Relaxed structures: SnSi2Ge3

Films of SnSi2Ge3 with (100) faces were cut to different thicknesses. Hydrogen caps every broken bond. Indices refer to the conventional cell of the ordered crystal (I-4m2). On the cubic axes of the simpler crystal in which Si and Sn aren't told apart, (100) is of the type {110}. The in-plane lattice was held at the bulk's, and all atoms relaxed.

The (100) surface of SnSi2Ge3 (I-4m2), 4.0 Å film, hydrogen-capped, relaxed in PBEsol (GPAW):
24
Lattice="4.0496 0 0 0 17.2512 0 0 0 17.7594" pbc="T T F"
H 2.025 0.992 6.384
H 0 14.832 6.529
H 0 9.267 6.605
H 2.025 12.393 6.604
H 0 3.42 6.752
H 2.025 6.552 6.813
Sn 2.025 0.025 7.812
Si 2.025 11.523 7.836
Ge 0 15.699 7.827
Ge 0 10.207 7.854
Ge 0 4.336 8.019
Si 2.025 5.655 8.026
Ge 2.025 12.962 9.74
Si 0 14.281 9.733
Ge 2.025 1.581 9.905
Si 0 2.897 9.924
Ge 2.025 7.073 9.933
Sn 0 8.651 9.947
H 0 15.177 10.946
H 2.025 12.046 11.007
H 2.025 0.641 11.155
H 0 3.768 11.156
H 2.025 6.206 11.23
H 0 9.617 11.375

The (100) surface of SnSi2Ge3 (I-4m2), 6.1 Å film, hydrogen-capped, relaxed in PBEsol (GPAW):
30
Lattice="4.0496 0 0 0 17.2512 0 0 0 19.7843" pbc="T T F"
H 2.025 0.853 6.35
H 0 9.403 6.512
H 0 3.404 6.694
H 2.025 6.556 6.731
H 2.025 12.528 6.735
H 0 14.722 6.682
Ge 0 10.256 7.823
Sn 2.025 17.224 7.836
Ge 0 4.339 7.95
Si 2.025 5.663 7.947
Si 2.025 11.574 7.905
Ge 0 15.644 7.944
Ge 2.025 1.594 9.892
Si 0 2.937 9.892
Ge 2.025 7.044 9.892
Sn 0 8.652 9.892
Ge 2.025 12.915 9.892
Si 0 14.269 9.892
Ge 0 4.339 11.835
Si 2.025 5.663 11.837
Ge 0 15.644 11.84
Si 2.025 11.574 11.879
Sn 2.025 17.224 11.948
Ge 0 10.256 11.962
H 2.025 12.528 13.049
H 0 3.404 13.091
H 2.025 6.556 13.053
H 0 14.722 13.102
H 0 9.403 13.273
H 2.025 0.853 13.434

The (100) surface of SnSi2Ge3 (I-4m2), 8.1 Å film, hydrogen-capped, relaxed in PBEsol (GPAW):
36
Lattice="4.0496 0 0 0 17.2512 0 0 0 21.8091" pbc="T T F"
H 2.025 0.741 6.279
H 0 9.498 6.486
H 0 3.425 6.672
H 2.025 6.577 6.734
H 0 14.626 6.746
H 2.025 12.602 6.809
Ge 0 10.306 7.826
Sn 2.025 17.169 7.797
Ge 0 4.351 7.935
Si 2.025 5.672 7.942
Si 2.025 11.62 7.957
Ge 0 15.595 7.974
Ge 2.025 1.578 9.821
Si 0 2.92 9.858
Ge 2.025 7.049 9.893
Sn 0 8.66 9.864
Ge 2.025 12.922 9.978
Si 0 14.282 9.969
Ge 0 4.297 11.832
Si 2.025 5.656 11.84
Sn 2.025 0.035 11.945
Ge 0 15.675 11.916
Ge 0 10.203 11.988
Si 2.025 11.546 11.951
Ge 2.025 6.969 13.835
Si 0 2.995 13.852
Ge 2.025 12.976 13.874
Si 0 14.297 13.867
Ge 2.025 1.68 13.983
Sn 0 8.544 14.012
H 0 3.977 15
H 2.025 6.001 15.064
H 2.025 12.05 15.137
H 0 15.203 15.075
H 2.025 0.872 15.323
H 0 9.366 15.53
